Orthorhombic CaMgTi4O10 from first principles

CaMgTi4O10 was built from MgV2O5 (Cmcm) by replacing 50% of the Mg by Ca in an ordered pattern, then replacing V by Ti.

Method
Our DFT code relaxed the cell in r2SCAN, with our DFT code's soft PAW datasets, plane waves to 500 eV, Gaussian smearing of 0.1 eV. A copy was also relaxed with the hybrid HSE06 (our DFT code) and PBEsol (our DFT code).

Computing times, on virtual CPUs of a shared AMD EPYC server
Method | k-points | One run
r2SCAN (our DFT code) | 10×10×3 | 3.8 min on 1 CPU
r2SCAN (VASP) | 10×10×3 | not given
PBEsol (our DFT code) | 10×10×3 | 2.5 min on 1 CPU
r2SCAN+rVV10 (our DFT code) | 10×10×3 | 3.2 min on 4 CPUs
HSE06 (our DFT code) | 10×10×3 | 2.2 min on 12 CPUs
Hartree-Fock (our DFT code) | 5×5×2 | 3.9 min on 4 CPUs
PBEsol+DMFT (w2dynamics) | 10×10×4 | not given
One run is the wall time to compute the 16-atom cell from scratch, at fixed geometry with those k-points, plus any analysis of its bands, orbitals and charges, which differs between methods. Semilocal runs correct the energies, forces and stresses of Hartree-Fock (our DFT code) for a coarse k-mesh, and a single run's time leaves them out. DMFT's k-points and times are for primitive cells, which can have fewer atoms, and one run covers its bands and all the iterations of its loop.

A machine-learned potential finds that this structure, once disturbed, distorts and gains at least 9 meV per atom.

Structure
{"space_group": "Amm2 (No. 38)", "abc_angstrom": [11.431, 3.729, 10.432], "angles": [90, 90, 90], "sites": [["O", "2b", 0.5, 0, 0.7203], ["O", "2a", 0, 0, 0.3024], ["O", "4c", 0.1177, 0, 0.0445], ["O", "4c", 0.3624, 0, 0.9525], ["O", "4c", 0.3209, 0, 0.2354], ["O", "4c", 0.1682, 0, 0.7595], ["Ca", "2b", 0.5, 0, 0.0992], ["Mg", "2a", 0, 0, 0.9011], ["Ti", "4c", 0.1472, 0, 0.2022], ["Ti", "4c", 0.3418, 0, 0.7945]]}

Properties
Property | r2SCAN | HSE06 | PBEsol
Band gap (eV) | 3.21 | 4.66 | 2.73
Formation energy (eV/atom) | −3.226 | −3.120 | −3.034
Volume per atom (Å³) | 13.90 | 13.91 | 13.81
Harmonic-mean hole mass (m_e) | 2.41 | 2.11 | 2.23

In r2SCAN the gap is nearly direct; the valence edge is mainly O p; the conduction edge is mainly Ti d. Hartree-Fock typically makes a semiconductor's gap 5.9 eV too wide. Hartree-Fock in our DFT code disagrees on the band gap, giving 14.16 eV. Dynamical mean-field theory (PBEsol+DMFT in w2dynamics; U = 4.6 eV and J = 0.57 eV on Ti d; a static U of 8 eV on O p) describes the paramagnet at 600 K. Such results depend on U and J, and a gap is typically 0.6 eV off. The paramagnet is an insulator, whose states are 9% Ti d just below the gap and 92% just above. It has a gap of about 3.9 eV and no large unscreened d moment.

Stability
At 0 K, the machine-learned potential MACE-MPA-0 finds it unstable against strain.